Relaxed structures: Th3Tl5

Biaxial strain was applied to Th3Tl5 in the (001) plane. Positive strain is tensile. The atoms and the rest of the lattice relaxed, so that the only stress is the imposed one.

Th3Tl5 (Cmcm), -0.5% biaxial strain in the (001) plane, relaxed in r2SCAN:
{"group": "Cmcm", "cell": {"a": 10.31, "b": 8.361, "c": 10.514}, "sites": [["Th", "4c", 0, 0.3775, 0.75], ["Th", "8e", 0.2075, 0, 0], ["Tl", "4c", 0, 0.0097, 0.25], ["Tl", "8f", 0, 0.3037, 0.0444], ["Tl", "8g", 0.2144, 0.2852, 0.25]]}

Th3Tl5 (Cmcm), -0.5% biaxial strain in the (001) plane, relaxed in PBEsol:
{"group": "Cmcm", "cell": {"a": 10.187, "b": 8.271, "c": 10.387}, "sites": [["Th", "4c", 0, 0.385, 0.25], ["Th", "8e", 0.2097, 0, 0], ["Tl", "4c", 0, 0.0035, 0.75], ["Tl", "8f", 0, 0.3001, 0.5436], ["Tl", "8g", 0.2156, 0.2815, 0.75]]}

Th3Tl5 (Cmcm), +0.5% biaxial strain in the (001) plane, relaxed in r2SCAN:
{"group": "Cmcm", "cell": {"a": 10.414, "b": 8.445, "c": 10.425}, "sites": [["Th", "4c", 0, 0.3793, 0.25], ["Th", "8e", 0.208, 0, 0], ["Tl", "4c", 0, 0.008, 0.75], ["Tl", "8f", 0, 0.3017, 0.5452], ["Tl", "8g", 0.2155, 0.282, 0.75]]}

Th3Tl5 (Cmcm), +0.5% biaxial strain in the (001) plane, relaxed in PBEsol:
{"group": "Cmcm", "cell": {"a": 10.289, "b": 8.354, "c": 10.297}, "sites": [["Th", "4c", 0, 0.3871, 0.25], ["Th", "8e", 0.2106, 0, 0], ["Tl", "4c", 0, 0.0014, 0.75], ["Tl", "8f", 0, 0.2977, 0.5444], ["Tl", "8g", 0.2168, 0.2786, 0.75]]}

Th3Tl5 (Cmcm), +1% biaxial strain in the (001) plane, relaxed in r2SCAN:
{"group": "Cmcm", "cell": {"a": 10.465, "b": 8.487, "c": 10.38}, "sites": [["Th", "4c", 0, 0.3802, 0.25], ["Th", "8e", 0.2083, 0, 0], ["Tl", "4c", 0, 0.0071, 0.75], ["Tl", "8f", 0, 0.3006, 0.5457], ["Tl", "8g", 0.2161, 0.2805, 0.75]]}

Th3Tl5 (Cmcm), +1% biaxial strain in the (001) plane, relaxed in PBEsol:
{"group": "Cmcm", "cell": {"a": 10.34, "b": 8.396, "c": 10.252}, "sites": [["Th", "4c", 0, 0.3883, 0.25], ["Th", "8e", 0.2111, 0, 0], ["Tl", "4c", 0, 0.0003, 0.75], ["Tl", "8f", 0, 0.2963, 0.5448], ["Tl", "8g", 0.2174, 0.2772, 0.75]]}

Th3Tl5 (Cmcm), +1% biaxial strain in the (001) plane, other dimensions held, relaxed in r2SCAN:
{"group": "Cmcm", "cell": {"a": 10.465, "b": 8.487, "c": 10.469}, "sites": [["Th", "4c", 0, 0.3786, 0.25], ["Th", "8e", 0.2078, 0, 0], ["Tl", "4c", 0, 0.0086, 0.75], ["Tl", "8f", 0, 0.302, 0.5452], ["Tl", "8g", 0.2155, 0.2824, 0.75]]}

Th3Tl5 (Cmcm), +1% biaxial strain in the (001) plane, other dimensions held, relaxed in PBEsol:
{"group": "Cmcm", "cell": {"a": 10.34, "b": 8.396, "c": 10.343}, "sites": [["Th", "4c", 0, 0.3865, 0.25], ["Th", "8e", 0.2103, 0, 0], ["Tl", "4c", 0, 0.002, 0.75], ["Tl", "8f", 0, 0.298, 0.5444], ["Tl", "8g", 0.2169, 0.2789, 0.75]]}
